Relaxed structures: GeTa4C4Sn

In GeTa4C4Sn, every Ge atom was replaced by Pt or Pb. Each began in the structure of GeTa4C4Sn, and the atoms and the lattice relaxed within its symmetry.

PbTa4C4Sn (P3m1), unstable to distortion according to a learned potential, relaxed in PBEsol (VASP):
{"group": "P3m1", "cell": {"a": 3.553, "c": 15.02}, "sites": [["C", "1a", 0, 0, 0.9768], ["C", "1b", "1/3", "2/3", 0.1291], ["C", "1b", "1/3", "2/3", 0.8278], ["C", "1c", "2/3", "1/3", 0.2912], ["Pb", "1a", 0, 0, 0.5391], ["Sn", "1a", 0, 0, 0.3431], ["Ta", "1a", 0, 0, 0.8276], ["Ta", "1b", "1/3", "2/3", 0.6886], ["Ta", "1b", "1/3", "2/3", 0.9733], ["Ta", "1c", "2/3", "1/3", 0.1535]]}

PbTa4C4Sn (P3m1), held on the lattice of GeTa4C4Sn, relaxed in r2SCAN (VASP):
{"group": "P3m1", "cell": {"a": 3.547, "c": 14.584}, "sites": [["C", "1a", 0, 0, 0.9792], ["C", "1b", "1/3", "2/3", 0.1329], ["C", "1b", "1/3", "2/3", 0.8266], ["C", "1c", "2/3", "1/3", 0.2942], ["Pb", "1a", 0, 0, 0.5363], ["Sn", "1a", 0, 0, 0.3436], ["Ta", "1a", 0, 0, 0.8254], ["Ta", "1b", "1/3", "2/3", 0.6837], ["Ta", "1b", "1/3", "2/3", 0.9745], ["Ta", "1c", "2/3", "1/3", 0.1538]]}

PbTa4C4Sn (P3m1), held on the lattice of GeTa4C4Sn, relaxed in PBEsol (VASP):
{"group": "P3m1", "cell": {"a": 3.534, "c": 14.465}, "sites": [["C", "1a", 0, 0, 0.9814], ["C", "1b", "1/3", "2/3", 0.1335], ["C", "1b", "1/3", "2/3", 0.8268], ["C", "1c", "2/3", "1/3", 0.2931], ["Pb", "1a", 0, 0, 0.5357], ["Sn", "1a", 0, 0, 0.3417], ["Ta", "1a", 0, 0, 0.827], ["Ta", "1b", "1/3", "2/3", 0.6836], ["Ta", "1b", "1/3", "2/3", 0.9759], ["Ta", "1c", "2/3", "1/3", 0.1514]]}
